Relaxed structures: RuAsSe

Films of RuAsSe were cut with (001) or (100) faces. Each has the bulk's composition, and bare surfaces. Indices refer to the conventional cell of the ordered crystal (P21). The in-plane lattice was held at the bulk's, and all atoms relaxed.

RuAsSe (P21), relaxed in r2SCAN+rVV10:
{"group": "P2_1", "cell": {"a": 6.1, "b": 6.073, "c": 6.182, "beta": 113.07}, "sites": [["As", "2a", 0.1555, 0.6403, 0.0731], ["As", "2a", 0.35, 0.1341, 0.3755], ["Ru", "2a", 0.2242, 0.5006, 0.457], ["Ru", "2a", 0.2249, 0.9994, 0.9587], ["Se", "2a", 0.1606, 0.8754, 0.5666], ["Se", "2a", 0.3459, 0.3811, 0.8797]]}

The (001) surface of RuAsSe (P21), 8.5 Å film, relaxed in r2SCAN:
18
Lattice="6.1194 0.0001 0 -0.0001 6.0901 0 0 0 20.0516" pbc="T T F"
Se 0.157 2.297 6.684
As 3.305 0.871 6.862
Ru 5.448 0.061 7.432
Ru 2.406 2.961 7.505
Se 1.594 5.299 7.49
As 4.646 3.886 7.713
As 4.851 0.889 9.519
Se 1.706 2.29 9.624
Ru 3.979 3.076 9.945
Ru 0.912 0.031 10.107
Se 3.184 5.335 10.427
As 0.04 3.934 10.532
As 0.244 0.841 12.339
Ru 2.484 6.006 12.547
Se 3.297 2.254 12.562
Ru 5.563 3.106 12.619
As 1.585 3.916 13.189
Se 4.734 5.342 13.368

The (001) surface of RuAsSe (P21), 8.5 Å film, relaxed in PBEsol:
18
Lattice="6.0719 0.0001 0 -0.0001 6.0475 0 0 0 20.0516" pbc="T T F"
Se 0.211 2.266 6.733
As 3.339 0.879 6.873
Ru 5.467 0.062 7.485
Ru 2.43 2.953 7.532
Se 1.635 5.262 7.592
As 4.647 3.869 7.737
As 4.802 0.889 9.542
Se 1.688 2.254 9.611
Ru 3.933 3.045 9.997
Ru 0.92 0.022 10.054
Se 3.164 5.278 10.44
As 0.051 3.913 10.51
As 0.206 0.845 12.315
Se 3.218 2.238 12.46
Ru 2.423 5.976 12.52
Ru 5.457 3.086 12.567
As 1.514 3.902 13.179
Se 4.642 5.29 13.319

The (001) surface of RuAsSe (P21), 8.5 Å film, relaxed in r2SCAN+rVV10:
18
Lattice="6.0999 0.0001 0 -0.0001 6.0728 0 0 0 20.0516" pbc="T T F"
Se 0.163 2.292 6.694
As 3.302 0.869 6.864
Ru 5.439 0.061 7.447
Ru 2.405 2.957 7.512
Se 1.598 5.287 7.518
As 4.638 3.877 7.722
As 4.83 0.884 9.526
Se 1.699 2.279 9.62
Ru 3.963 3.064 9.958
Ru 0.912 0.027 10.094
Se 3.176 5.316 10.431
As 0.045 3.92 10.526
As 0.237 0.84 12.33
Se 3.277 2.25 12.533
Ru 2.47 5.993 12.54
Ru 5.536 3.097 12.605
As 1.574 3.905 13.188
Se 4.713 5.329 13.358

The (100) surface of RuAsSe (P21), 11.2 Å film, relaxed in r2SCAN:
24
Lattice="6.0901 0 0 0 6.2008 0 0 0 22.5002" pbc="T T F"
Se 5.369 5.328 6.494
As 3.895 2.324 6.661
Ru 6.02 1.397 7.249
Ru 3.114 4.473 7.245
Se 2.277 0.575 7.408
As 0.859 3.666 7.531
Se 5.317 0.705 9.364
As 3.899 3.861 9.354
Ru 0.003 2.986 9.702
Ru 3.03 6.077 9.696
Se 2.322 2.194 10.372
As 0.809 5.257 10.411
Se 5.367 2.981 12.127
As 3.854 6.119 12.089
Ru 3.048 2.189 12.798
Ru 6.075 5.299 12.803
As 0.854 1.314 13.146
Se 2.272 4.47 13.136
As 3.904 1.509 14.969
Se 5.322 4.6 15.092
Ru 0.069 0.703 15.255
Ru 2.975 3.778 15.251
As 0.85 2.851 15.839
Se 2.323 6.048 16.006

The (100) surface of RuAsSe (P21), 11.2 Å film, relaxed in PBEsol:
24
Lattice="6.0475 0 0 0 6.1648 0 0 0 22.5002" pbc="T T F"
Se 5.311 5.329 6.559
As 3.883 2.343 6.727
Ru 5.982 1.403 7.284
Ru 3.095 4.485 7.275
Se 2.247 0.591 7.447
As 0.863 3.656 7.554
Se 5.27 0.693 9.389
As 3.882 3.84 9.377
Ru 0.012 2.954 9.724
Ru 3.005 6.046 9.709
Se 2.294 2.17 10.383
As 0.812 5.208 10.423
Se 5.318 2.975 12.117
As 3.836 6.102 12.077
Ru 3.036 2.191 12.776
Ru 6.029 5.264 12.791
As 0.858 1.305 13.123
Se 2.246 4.452 13.111
As 3.887 1.489 14.946
Se 5.271 4.554 15.053
Ru 0.071 0.66 15.225
Ru 2.959 3.742 15.215
As 0.859 2.802 15.773
Se 2.287 5.98 15.941

The (100) surface of RuAsSe (P21), 11.2 Å film, relaxed in r2SCAN+rVV10:
24
Lattice="6.0728 0 0 0 6.1811 0 0 0 22.5002" pbc="T T F"
Se 5.353 5.316 6.507
As 3.883 2.321 6.672
Ru 6.005 1.397 7.259
Ru 3.105 4.466 7.256
Se 2.27 0.58 7.422
As 0.857 3.66 7.542
Se 5.302 0.701 9.371
As 3.887 3.847 9.362
Ru 0.004 2.975 9.708
Ru 3.021 6.059 9.701
Se 2.314 2.188 10.375
As 0.807 5.24 10.414
Se 5.35 2.971 12.125
As 3.844 6.1 12.086
Ru 3.041 2.184 12.792
Ru 6.058 5.281 12.799
As 0.851 1.311 13.138
Se 2.266 4.458 13.129
As 3.893 1.498 14.958
Se 5.306 4.579 15.078
Ru 0.068 0.693 15.244
Ru 2.969 3.762 15.241
As 0.847 2.838 15.828
Se 2.317 6.024 15.993
